Computed properties of Sr2CuI6 (C2/m)

This crystal was built from Sr2MgI6 (C2/m) by replacing Mg by Cu.

How was it computed?
Our DFT code relaxed the cell in r2SCAN+rVV10, with our DFT code's soft PAW datasets, plane waves to 500 eV, Gaussian smearing of 0.1 eV. That geometry also served for PBEsol+SOC (VASP). A copy was also relaxed with rVV10 (our DFT code).

Computing times, on virtual CPUs of a shared AMD EPYC server
Method | k-points | One run
r2SCAN+rVV10 (our DFT code) | 8×8×3 | 89 s on 4 CPUs
rVV10 (our DFT code) | 8×8×3 | 1.7 min on 2 CPUs
PBEsol+SOC (VASP) | 8×8×3 | not given
r2SCAN (our DFT code) | 8×8×3 | 2 min on 2 CPUs
HSE06 (our DFT code) | 8×8×3 | 88 s on 16 CPUs
PBEsol+DMFT (w2dynamics) | 8×8×4 | not given
One run is the wall time to compute the 9-atom cell from scratch, at fixed geometry with those k-points, plus any analysis of its bands, orbitals and charges, which differs between methods. DMFT's k-points and times are for primitive cells, which can have fewer atoms, and one run covers its bands and all the iterations of its loop.

An atom moved by 1.2 Å as the cell relaxed, so its bonds may not be those that it was built with. A machine-learned potential finds that this structure, once disturbed, distorts and gains at least 54 meV per atom. r2SCAN+rVV10 tends to overstate a metal's moments. r2SCAN+rVV10 often misses the gap of magnetic compounds like this one. The formation energy's elemental references include the I2 molecule. The density of states is a broadened average over interpolated bands, and can be 20% or more from the value at the Fermi level itself. The spins were started parallel, and another order may lie lower.

Where are the atoms?
data_Sr2CuI6
_symmetry_space_group_name_H-M 'C2/m'
_symmetry_Int_Tables_number 12
_cell_length_a 13.832
_cell_length_b 4.533
_cell_length_c 10.232
_cell_angle_alpha 90
_cell_angle_beta 93.2
_cell_angle_gamma 90
loop_
_atom_site_label
_atom_site_fract_x
_atom_site_fract_y
_atom_site_fract_z
Cu1 0 0 0
Sr1 0.2533 0 0.7359
I1 0.0647 0 0.239
I2 0.3615 0 0.4445
I3 0.3602 0 0.0542

What is known of its stability?
At 0 K, r2SCAN+rVV10 finds it unstable, with imaginary vibration at the zone centre (down to 48i cm⁻¹).

What does the calculation predict?
Property | r2SCAN+rVV10 | rVV10 | PBEsol+SOC
Formation energy (eV/atom) | −1.566 | −1.487 | n/a
Spin moment per atom (μB) | 0.10 | 0.08 | 0.05
Volume per atom (Å³) | 35.59 | 36.36 | n/a
Density of states at E_F (states/eV per atom) | 0.35 | 0.65 | 0.68

It has no band gap in r2SCAN+rVV10, and the states at the Fermi level are mainly I p. Dynamical mean-field theory (PBEsol+DMFT in w2dynamics; U = 9.4 eV and J = 0.98 eV on Cu d; a static U of 3 eV on I p) describes the paramagnet at 600 K. Such results depend on U and J, and some true Mott insulators stay metals. The paramagnet is a Fermi liquid. It has a mass enhancement of 1.0 and no large unscreened d moment.